Computed properties of Hf3TiP4 (P3m1)

The starting structure is a calculated one from the Open Quantum Materials Database.

Method
The geometry is from r2SCAN (our DFT code, 500 eV cutoff) under symmetry constraints. Values from PBEsol (our DFT code) and the machine-learned potential SevenNet-0 follow a separate relaxation.

Computing times, on virtual CPUs of a shared AMD EPYC server
Method | k-points | One run
r2SCAN (our DFT code) | 13×13×3 | 98 s on 1 CPU
r2SCAN (VASP) | 13×13×3 | not given
PBEsol (our DFT code) | 13×13×3 | 56 s on 1 CPU
OFR2 (VASP) | 13×13×3 | not given
r2SCAN+SOC (our DFT code) | 13×13×3 | 2.9 min on 2 CPUs
r2SCAN-L (VASP) | 13×13×3 | not given
HSE06 (our DFT code) | 12×12×3 | 88 s on 8 CPUs
SevenNet-0 | n/a | under 1 s on 1 CPU
One run is the wall time to compute the 8-atom cell from scratch, at fixed geometry with those k-points, plus any analysis of its bands, orbitals and charges, which differs between methods.

The formation energy's elemental references include orthorhombic P. The density of states is a broadened average over interpolated bands, and can be 20% or more from the value at the Fermi level itself.

Properties
Property | r2SCAN | PBEsol | SevenNet-0
Formation energy (eV/atom) | −1.403 | −1.346 | −1.284
Volume per atom (Å³) | 17.37 | 16.90 | 17.49
Bulk modulus (GPa) | n/a | 153 | 125
Density of states at E_F (states/eV per atom) | 0.29 | 0.28 | n/a
Shear modulus (GPa) | n/a | 93 | 57
Debye temperature from elasticity (K) | n/a | 420 | 333
Highest phonon at Γ (cm⁻¹) | n/a | 404 | 325

It has no band gap in r2SCAN, and the states at the Fermi level are mainly Hf d and Ti d. It has none in HSE06 either.

Stability
At 0 K, PBEsol finds no imaginary vibration at the zone centre.

Structure
The crystal is trigonal (P3m1). Its primitive cell in POSCAR format:
Hf3TiP4
1.0
3.6296 0 0
-1.8148 3.1433 0
0 0 12.1778
P Ti Hf
4 1 3
Direct
0 0 0.6481
0.3333 0.6667 0.1367
0.6667 0.3333 0.3927
0.6667 0.3333 0.88
0.3333 0.6667 0.7752
0 0 0.0002
0 0 0.2729
0.3333 0.6667 0.5129